Relaxed structures: CoSe2

In CoSe2, every Co atom was replaced by Cu, Rh or Os. Each began in the structure of CoSe2, and the atoms and the lattice relaxed within its symmetry.

CoSe2 (Pa-3), relaxed in PBEsol (VASP):
{"group": "Pa-3", "cell": {"a": 5.732}, "sites": [["Co", "4a", 0, 0, 0], ["Se", "8c", 0.129, 0.629, 0.871]]}

CoSe2 (Pa-3), relaxed in PBE (GPAW):
{"group": "Pa-3", "cell": {"a": 5.833}, "sites": [["Co", "4a", 0, 0, 0], ["Se", "8c", 0.1274, 0.6274, 0.8726]]}

CuSe2 (Pa-3), relaxed in PBEsol (VASP):
{"group": "Pa-3", "cell": {"a": 6.045}, "sites": [["Cu", "4a", 0, 0, 0], ["Se", "8c", 0.1131, 0.6131, 0.8869]]}

RhSe2 (Pa-3), relaxed in PBEsol (VASP):
{"group": "Pa-3", "cell": {"a": 5.991}, "sites": [["Rh", "4a", 0, 0, 0], ["Se", "8c", 0.1245, 0.6245, 0.8755]]}

RhSe2 (Pa-3), held on the lattice of CoSe2, relaxed in PBEsol (VASP):
{"group": "Pa-3", "cell": {"a": 5.732}, "sites": [["Rh", "4a", 0, 0, 0], ["Se", "8c", 0.1266, 0.6266, 0.8734]]}

RhSe2 (Pa-3), held on the lattice of CoSe2, relaxed in PBE (GPAW):
{"group": "Pa-3", "cell": {"a": 5.833}, "sites": [["Rh", "4a", 0, 0, 0], ["Se", "8c", 0.1256, 0.6256, 0.8744]]}
